Crystal record: Be2Zn2SeSTe2 (P3m1)

This crystal was modelled from HgZnSeTe (P3m1; itself made from ZnTe by substitution) by making a 1 + 1 superlattice of Se and S (0001) planes (on the ordered crystal's own axes), then replacing Hg by Be.

Structure relaxed by PBEsol in the program GPAW. Also run on that structure: the hybrid HSE06 (VASP). Relaxed separately: optB88-vdW+U (VASP; U = 5 eV on Zn d).

Computing times, on virtual CPUs of a shared server
Method | k-points | One run
PBEsol (GPAW) | 7×7×2 | 1.8 min on 2 CPUs
optB88-vdW+U (VASP) | 7×7×2 | not given
HSE06 (VASP) | 4×4×1 | not given
One run is the wall time to compute the 8-atom cell from scratch, at fixed geometry with those k-points, plus any analysis of its bands, orbitals and charges, which differs between methods.

A machine-learned potential finds that this structure, once disturbed, distorts and gains at least 31 meV per atom. Spin-orbit coupling is left out of the properties listed below, though the crystal holds Te. The formation energy's elemental references include the S8 molecule.

The crystal is trigonal (P3m1). Its primitive cell in JSON:
{"lattice_angstrom": [[0.0, 3.3881, 1.9561], [0.0, -3.3881, 1.9561], [13.0278, 0.0, 0.0]], "species": ["Zn", "Zn", "S", "Se", "Te", "Te", "Be", "Be"], "fractional": [[0.3333, 0.6667, 0.0181], [0.3333, 0.6667, 0.5096], [0.3333, 0.6667, 0.1947], [0.3333, 0.6667, 0.6952], [0.6667, 0.3333, 0.4224], [0.6667, 0.3333, 0.9302], [0.6667, 0.3333, 0.236], [0.6667, 0.3333, 0.7437]]}

Property | Method and value
Band gap (eV) | PBEsol gives 1.02, HSE06 gives 1.89, optB88-vdW+U gives 1.11
Formation energy (eV/atom) | PBEsol gives −0.461
Volume per atom (Å³) | PBEsol gives 21.59, optB88-vdW+U gives 22.27
Harmonic-mean electron mass (m_e) | PBEsol gives 0.253, optB88-vdW+U gives 0.243

In PBEsol the gap is direct; the valence edge is mainly Te p; the conduction edge is mainly S s and Be s.

At 0 K, the machine-learned potential PET-OMat-S finds no imaginary vibration in a supercell of 32 atoms.